Cu2FeGeSe4 (Pmn21)

This crystal was derived from Cu2MnGeSe4 (Pmn21) by replacing Mn by Fe.

How was it computed?
Structure relaxed by r2SCAN in the program VASP. Also run on that structure: the hybrid HSE06 (VASP). Relaxed separately: PBEsol (VASP).

Computing times, on virtual CPUs of a shared AMD EPYC server
Method | k-points | One run
r2SCAN (VASP) | 4×5×5 | not given
r2SCAN (GPAW) | 4×5×5 | 13 min on 8 CPUs
PBEsol (VASP) | 4×5×5 | not given
HSE06 (VASP) | 2×3×3 | not given
PBEsol+DMFT (w2dynamics) | 6×6×4 | not given
One run is the wall time to compute the 16-atom cell from scratch, at fixed geometry with those k-points, plus any analysis of its bands, orbitals and charges, which differs between methods. DMFT's k-points and times are for primitive cells, which can have fewer atoms, and one run covers its bands and all the iterations of its loop.

Bulk Cu2FeGeSe4 was computed with parallel spins. At its relaxed geometry under PBEsol, one antiparallel start ends about 15 meV per magnetic atom lower, so the moment, gap and stability given are not the ground state's.

Where are the atoms?
The crystal is orthorhombic (Pmn21). Its primitive cell in POSCAR format:
Cu2FeGeSe4
1.0
7.8932 0 0
0 6.7701 0
0 0 6.5011
Fe Cu Ge Se
2 4 2 8
Direct
0 0.6615 0.5091
0.5 0.3385 0.0091
0.2487 0.8272 0.9997
0.2513 0.1728 0.4997
0.7513 0.8272 0.9997
0.7487 0.1728 0.4997
0 0.3328 0.0061
0.5 0.6672 0.5061
0 0.6668 0.1321
0.5 0.3332 0.6321
0 0.3257 0.6339
0.5 0.6743 0.1339
0.2483 0.1616 0.1304
0.2517 0.8384 0.6304
0.7517 0.1616 0.1304
0.7483 0.8384 0.6304

What is known of its stability?
At 0 K, the machine-learned potential MACE-MPA-0 finds no imaginary vibration in a supercell of 64 atoms.

What does the calculation predict?
Band gap (eV): r2SCAN gives 0.23, HSE06 gives 1.09, PBEsol gives 0.00
Formation energy (eV/atom): r2SCAN gives −0.322, PBEsol gives −0.180
Spin moment per atom (μB): r2SCAN gives 0.50, HSE06 gives 0.50, PBEsol gives 0.47
Volume per atom (Å³): r2SCAN gives 21.71, PBEsol gives 21.10

The r2SCAN gap is so narrow that the bands may be crossed or inverted. Dynamical mean-field theory (PBEsol+DMFT in w2dynamics; U = 6.6 eV and J = 0.82 eV on Fe d; a static U of 3 eV on Se p) describes the paramagnet at 600 K. Such results depend on U and J, and some true Mott insulators stay metals. The paramagnet is a bad metal, in which d electrons of Fe scatter too strongly to form quasiparticles, so it has no mass enhancement. It has unscreened d moments of up to 3.8 μB.

What has been measured?
A sample of this composition has been made, with a cell that fits I-42m (quoted by Quintero et al., 2017).